Relaxed structures: TaMoSe4

Sheets with different numbers of (100) layers were taken from layered TaMoSe4, stacked as in the bulk. Indices refer to the conventional cell of the ordered crystal (Cm). On the hexagonal axes of the simpler crystal in which Mo and Ta aren't told apart, (100) is of the type {0001}. Each sheet stands free in vacuum, and its atoms and in-plane lattice relaxed.

TaMoSe4 (Cm), relaxed in optB88-vdW (CP2K):
{"group": "Cm", "cell": {"a": 13.185, "b": 3.428, "c": 5.944, "beta": 98.61}, "sites": [["Mo", "2a", 0.0004, 0, 0.0004], ["Se", "2a", 0.1282, 0.5, 0.8782], ["Se", "2a", 0.1294, 0, 0.3745], ["Se", "2a", 0.3712, 0.5, 0.2888], ["Se", "2a", 0.3723, 0, 0.793], ["Ta", "2a", 0.0005, 0.5, 0.499]]}

A sheet of TaMoSe4 (Cm), 1 layer, relaxed in PBE+D3(BJ) (VASP):
6
Lattice="5.8348 0 0 0 3.3662 0 0 0 16.3641" pbc="T T F"
Se 3.914 0 6.511
Se 0.947 1.683 6.499
Mo 0.022 0 8.182
Ta 2.898 1.683 8.182
Se 3.914 0 9.852
Se 0.947 1.683 9.865

A sheet of TaMoSe4 (Cm), 1 layer, relaxed in optB88-vdW (CP2K):
6
Lattice="5.9355 0 0 0 3.4242 0 0 0 16.3641" pbc="T T F"
Se 3.968 0 6.5
Se 0.975 1.712 6.508
Mo 0.002 0 8.182
Ta 2.972 1.712 8.182
Se 3.968 0 9.864
Se 0.975 1.712 9.855

A sheet of TaMoSe4 (Cm), 2 layers, relaxed in PBE+D3(BJ) (VASP):
12
Lattice="5.8261 0 0 0 3.359 0 0 0 22.5686" pbc="T T F"
Se 3.921 0 6.476
Se 0.956 1.68 6.49
Mo 0.018 0 8.172
Ta 2.922 1.68 8.16
Se 3.914 0 9.839
Se 0.965 1.68 9.833
Se 5.807 0 12.722
Se 2.938 1.68 12.74
Ta 1.919 0 14.406
Mo 4.883 1.68 14.396
Se 5.801 0 16.092
Se 2.944 1.68 16.082

A sheet of TaMoSe4 (Cm), 2 layers, relaxed in optB88-vdW (CP2K):
12
Lattice="5.9378 0 0 0 3.4252 0 0 0 22.5686" pbc="T T F"
Se 3.981 0 6.334
Se 0.983 1.713 6.35
Mo 0.008 0 8.027
Ta 2.986 1.713 8.019
Se 3.977 0 9.702
Se 0.988 1.713 9.692
Se 5.931 0 12.874
Se 2.985 1.713 12.868
Ta 1.986 0 14.547
Mo 4.957 1.713 14.541
Se 5.927 0 16.221
Se 2.988 1.713 16.232
